Relaxed structures: Ga2NAs

The amount of Ge in Ga2NAs was varied, by putting it in place of one As atom (site 1 of 4) in cells of 48 and 16 atoms. In each cell the atoms and the lattice relaxed.

Ga2NAs (P3m1), relaxed in PBE (VASP):
{"group": "P3m1", "cell": {"a": 3.645, "c": 24.136}, "sites": [["As", "1a", 0, 0, 0.4663], ["As", "1a", 0, 0, 0.7183], ["As", "1c", "2/3", "1/3", 0.3208], ["As", "1c", "2/3", "1/3", 0.8637], ["Ga", "1a", 0, 0, 0.1149], ["Ga", "1a", 0, 0, 0.3649], ["Ga", "1a", 0, 0, 0.6146], ["Ga", "1a", 0, 0, 0.9092], ["Ga", "1c", "2/3", "1/3", 0.0126], ["Ga", "1c", "2/3", "1/3", 0.2166], ["Ga", "1c", "2/3", "1/3", 0.5116], ["Ga", "1c", "2/3", "1/3", 0.7624], ["N", "1a", 0, 0, 0.1964], ["N", "1a", 0, 0, 0.9906], ["N", "1c", "2/3", "1/3", 0.094], ["N", "1c", "2/3", "1/3", 0.5932]]}

Ge substituting for As (site 1 of 4) in Ga2NAs (P3m1), 8.33% Ge, relaxed in PBE (VASP):
{"group": "P31m", "cell": {"a": 6.285, "c": 24.268}, "sites": [["As", "1a", 0, 0, 0.7185], ["As", "2b", "1/3", "2/3", 0.4661], ["As", "2b", "1/3", "2/3", 0.7188], ["As", "3c", 0, 0.6667, 0.8637], ["As", "3c", 0, 0.6678, 0.3197], ["Ga", "1a", 0, 0, 0.1148], ["Ga", "1a", 0, 0, 0.3653], ["Ga", "1a", 0, 0, 0.615], ["Ga", "1a", 0, 0, 0.9094], ["Ga", "2b", "1/3", "2/3", 0.1146], ["Ga", "2b", "1/3", "2/3", 0.3646], ["Ga", "2b", "1/3", "2/3", 0.6155], ["Ga", "2b", "1/3", "2/3", 0.9093], ["Ga", "3c", 0, 0.6659, 0.2165], ["Ga", "3c", 0, 0.6668, 0.0124], ["Ga", "3c", 0, 0.6669, 0.763], ["Ga", "3c", 0, 0.6739, 0.5129], ["Ge", "1a", 0, 0, 0.4643], ["N", "1a", 0, 0, 0.1958], ["N", "1a", 0, 0, 0.9903], ["N", "2b", "1/3", "2/3", 0.1955], ["N", "2b", "1/3", "2/3", 0.9903], ["N", "3c", 0, 0.6639, 0.5942], ["N", "3c", 0, 0.6667, 0.0933]]}

Ge substituting for As (site 1 of 4) in Ga2NAs (P3m1), 25% Ge, relaxed in PBE (VASP):
16
Lattice="3.5974 0 0 -1.7987 3.1155 0 0 0 24.5628" pbc="T T T"
Ga 1.799 1.038 0.295
N 1.799 1.038 2.261
Ga 0 0 2.789
N 0 0 4.758
Ga 1.799 1.038 5.272
As 1.799 1.038 7.783
Ga 0 0 8.935
Ge 0 0 11.384
Ga 1.799 1.038 12.691
N 1.799 1.038 14.653
Ga 0 0 15.178
As 0 0 17.687
Ga 1.799 1.038 18.785
As 1.799 1.038 21.225
Ga 0 0 22.351
N 0 0 24.314
